Relaxed structures: ScCdInO4

A uniaxial stress strained ScCdInO4 along [100]. Positive strain is tensile. Indices refer to the conventional cell of the ordered crystal (Imma). On the cubic axes of the simpler crystal in which Sc and In aren't told apart, [100] is of the type <110>. The atoms and the rest of the lattice relaxed, so that the only stress is the imposed one.

ScCdInO4 (Imma), -3% uniaxial strain along [100], relaxed in PBE (VASP):
{"group": "Imma", "cell": {"a": 6.279, "b": 6.556, "c": 9.399}, "sites": [["Cd", "4e", 0, 0.25, 0.3684], ["In", "4a", 0, 0, 0], ["O", "8h", 0, 0.0321, 0.7627], ["O", "8i", 0.23, 0.25, 0.9801], ["Sc", "4d", 0.25, 0.25, 0.75]]}

ScCdInO4 (Imma), -1.5% uniaxial strain along [100], relaxed in PBE (VASP):
{"group": "Imma", "cell": {"a": 6.376, "b": 6.55, "c": 9.323}, "sites": [["Cd", "4e", 0, 0.25, 0.3701], ["In", "4a", 0, 0, 0], ["O", "8h", 0, 0.0335, 0.7612], ["O", "8i", 0.228, 0.25, 0.9813], ["Sc", "4d", 0.25, 0.25, 0.75]]}

ScCdInO4 (Imma), +1.5% uniaxial strain along [100], relaxed in PBE (VASP):
{"group": "Imma", "cell": {"a": 6.54, "b": 6.57, "c": 9.165}, "sites": [["Cd", "4e", 0, 0.25, 0.3763], ["In", "4d", 0.25, 0.25, 0.75], ["O", "8h", 0, 0.0258, 0.7663], ["O", "8i", 0.2137, 0.25, 0.9917], ["Sc", "4a", 0, 0, 0]]}

ScCdInO4 (Imma), +3% uniaxial strain along [100], relaxed in PBE (VASP):
{"group": "Imma", "cell": {"a": 6.535, "b": 6.668, "c": 9.084}, "sites": [["Cd", "4e", 0, 0.25, 0.3744], ["In", "4d", 0.25, 0.25, 0.75], ["O", "8h", 0, 0.0275, 0.7651], ["O", "8i", 0.2125, 0.25, 0.9932], ["Sc", "4a", 0, 0, 0]]}

ScCdInO4 (Imma), +3% uniaxial strain along [100], other dimensions held, relaxed in PBE (VASP):
{"group": "Imma", "cell": {"a": 6.545, "b": 6.668, "c": 9.245}, "sites": [["Cd", "4e", 0, 0.25, 0.3745], ["In", "4d", 0.25, 0.25, 0.75], ["O", "8h", 0, 0.0265, 0.7672], ["O", "8i", 0.2135, 0.25, 0.9913], ["Sc", "4a", 0, 0, 0]]}
